Computed properties of SbBNAs (R3m)

This crystal was modelled from InGaNAs (R3m; itself made from InN by substitution) by replacing In by Sb, then replacing Ga by B.

The geometry is from PBE+D3(BJ) (VASP, 520 eV cutoff) under symmetry constraints. Single-point runs followed with LAK (VASP).

Computing times, on virtual CPUs of a shared server
Method | k-points | One run
PBE+D3(BJ) (VASP) | 12×12×12 | 61 s on 1 CPU
LAK (VASP) | 12×12×12 | 3.9 min on 1 CPU
One run is the wall time to compute the 4-atom cell from scratch, at fixed geometry with those k-points, plus any analysis of its bands, orbitals and charges, which differs between methods.

The cell's proportions changed by 47% as it relaxed. A machine-learned potential finds that this structure, once disturbed, distorts and gains at least 533 meV per atom. The density of states is a broadened average over interpolated bands, and can be 20% or more from the value at the Fermi level itself. The orbitals' densities at the program's own Fermi level add up to more than the PBE+D3(BJ) density of states. Two such values in three are over 10% too low, and some by half. The Fermi velocity is from interpolated bands, which at times puts it 10 to 20% too low.

data_SbBNAs
_symmetry_space_group_name_H-M 'R3m'
_symmetry_Int_Tables_number 160
_cell_length_a 2.739
_cell_length_b 2.739
_cell_length_c 30.534
_cell_angle_alpha 90
_cell_angle_beta 90
_cell_angle_gamma 120
loop_
_atom_site_label
_atom_site_fract_x
_atom_site_fract_y
_atom_site_fract_z
N1 0 0 0.7919
B1 0 0 0.4588
As1 0 0 0.2414
Sb1 0 0 0.0079

Formation energy (eV/atom): PBE+D3(BJ) gives 0.136
Volume per atom (Å³): PBE+D3(BJ) gives 16.53
Density of states at E_F (states/eV per atom): PBE+D3(BJ) gives 0.23, LAK gives 0.21
Mean Fermi velocity (10⁵ m/s): PBE+D3(BJ) gives 10.9, LAK gives 11.8

It has no band gap in PBE+D3(BJ), and the states at the Fermi level are mainly As p and Sb p. With 16×16×16 k-points in place of 12×12×12, PBE+D3(BJ) gives a density of states at E_F of 0.28 states/eV per atom and a mean Fermi velocity of 9.2 × 10⁵ m/s. Local-orbital LDA in the program SIESTA disagrees on the formation energy, giving −0.052 eV/atom.

In PBE+D3(BJ) it is unstable against its elements.